Relaxed structures: BaAgSeF

In BaAgSeF, every Ag atom was replaced by Li, Na or Au. Each began in the structure of BaAgSeF, and the atoms and the lattice relaxed within its symmetry.

BaAgSeF (P4/nmm), relaxed in PBEsol (VASP):
{"group": "P4/nmm", "origin": 2, "cell": {"a": 4.302, "c": 9.273}, "sites": [["Ag", "2a", 0.25, 0.75, 0], ["Ba", "2c", 0.25, 0.25, 0.6615], ["F", "2b", 0.25, 0.75, 0.5], ["Se", "2c", 0.25, 0.25, 0.1811]]}

BaAgSeF (P4/nmm), relaxed in LDA (GPAW):
{"group": "P4/nmm", "origin": 2, "cell": {"a": 4.264, "c": 9.148}, "sites": [["Ag", "2a", 0.25, 0.75, 0], ["Ba", "2c", 0.25, 0.25, 0.6623], ["F", "2b", 0.25, 0.75, 0.5], ["Se", "2c", 0.25, 0.25, 0.181]]}

BaAgSeF (P4/nmm), relaxed in vdW-DF3-opt1 (Quantum ESPRESSO):
{"group": "P4/nmm", "origin": 2, "cell": {"a": 4.321, "c": 9.27}, "sites": [["Ag", "2a", 0.25, 0.75, 0], ["Ba", "2c", 0.25, 0.25, 0.6619], ["F", "2b", 0.25, 0.75, 0.5], ["Se", "2c", 0.25, 0.25, 0.1831]]}

BaAgSeF (P4/nmm), relaxed in revPBE0 (VASP):
{"group": "P4/nmm", "origin": 2, "cell": {"a": 4.391, "c": 9.632}, "sites": [["Ag", "2a", 0.25, 0.75, 0], ["Ba", "2c", 0.25, 0.25, 0.6584], ["F", "2b", 0.25, 0.75, 0.5], ["Se", "2c", 0.25, 0.25, 0.1795]]}

BaAuSeF (P4/nmm), unstable to distortion according to a learned potential, relaxed in PBEsol (VASP):
{"group": "P4/nmm", "origin": 2, "cell": {"a": 4.323, "c": 9.065}, "sites": [["Au", "2a", 0.25, 0.75, 0], ["Ba", "2c", 0.25, 0.25, 0.6648], ["F", "2b", 0.25, 0.75, 0.5], ["Se", "2c", 0.25, 0.25, 0.1846]]}

BaAuSeF (P4/nmm), unstable to distortion according to a learned potential, relaxed in LDA (GPAW):
{"group": "P4/nmm", "origin": 2, "cell": {"a": 4.298, "c": 8.942}, "sites": [["Au", "2a", 0.25, 0.75, 0], ["Ba", "2c", 0.25, 0.25, 0.6646], ["F", "2b", 0.25, 0.75, 0.5], ["Se", "2c", 0.25, 0.25, 0.1865]]}

BaAuSeF (P4/nmm), unstable to distortion according to a learned potential, relaxed in vdW-DF3-opt1 (Quantum ESPRESSO):
{"group": "P4/nmm", "origin": 2, "cell": {"a": 4.348, "c": 9.066}, "sites": [["Au", "2a", 0.25, 0.75, 0], ["Ba", "2c", 0.25, 0.25, 0.6648], ["F", "2b", 0.25, 0.75, 0.5], ["Se", "2c", 0.25, 0.25, 0.1875]]}

BaAuSeF (P4/nmm), unstable to distortion according to a learned potential, relaxed in r2SCAN (VASP):
{"group": "P4/nmm", "origin": 2, "cell": {"a": 4.375, "c": 9.232}, "sites": [["Au", "2a", 0.25, 0.75, 0], ["Ba", "2c", 0.25, 0.25, 0.6627], ["F", "2b", 0.25, 0.75, 0.5], ["Se", "2c", 0.25, 0.25, 0.1846]]}

BaAuSeF (P4/nmm), unstable to distortion according to a learned potential, relaxed in revPBE0 (VASP):
{"group": "P4/nmm", "origin": 2, "cell": {"a": 4.398, "c": 9.406}, "sites": [["Au", "2a", 0.25, 0.75, 0], ["Ba", "2c", 0.25, 0.25, 0.6624], ["F", "2b", 0.25, 0.75, 0.5], ["Se", "2c", 0.25, 0.25, 0.1806]]}

BaAuSeF (P4/nmm), held on the lattice of BaAgSeF, relaxed in PBEsol (VASP):
{"group": "P4/nmm", "origin": 2, "cell": {"a": 4.302, "c": 9.273}, "sites": [["Au", "2a", 0.25, 0.75, 0], ["Ba", "2c", 0.25, 0.25, 0.6641], ["F", "2b", 0.25, 0.75, 0.5], ["Se", "2c", 0.25, 0.25, 0.1834]]}

BaAuSeF (P4/nmm), held on the lattice of BaAgSeF, relaxed in r2SCAN (VASP):
{"group": "P4/nmm", "origin": 2, "cell": {"a": 4.353, "c": 9.472}, "sites": [["Au", "2a", 0.25, 0.75, 0], ["Ba", "2c", 0.25, 0.25, 0.6619], ["F", "2b", 0.25, 0.75, 0.5], ["Se", "2c", 0.25, 0.25, 0.1834]]}
